Relaxed structures: InSbNP

In InSbNP, every In atom was replaced by Al or As. Each began in the structure of InSbNP, and the atoms and the lattice relaxed within its symmetry.

AlSbNP (P3m1), unstable to distortion according to a learned potential, relaxed in PBE+D3(BJ) (VASP):
{"group": "P3m1", "cell": {"a": 3.304, "c": 7.886}, "sites": [["Al", "1b", "1/3", "2/3", 0.4762], ["N", "1a", 0, 0, 0.4575], ["P", "1b", "1/3", "2/3", 0.81], ["Sb", "1a", 0, 0, 0.0163]]}

AsSbNP (P3m1), held on the lattice of InSbNP, relaxed in PBE+D3(BJ) (VASP):
{"group": "P3m1", "cell": {"a": 3.623, "c": 7.93}, "sites": [["As", "1b", "1/3", "2/3", 0.4853], ["N", "1a", 0, 0, 0.4698], ["P", "1b", "1/3", "2/3", 0.8071], ["Sb", "1a", 0, 0, 0.9978]]}
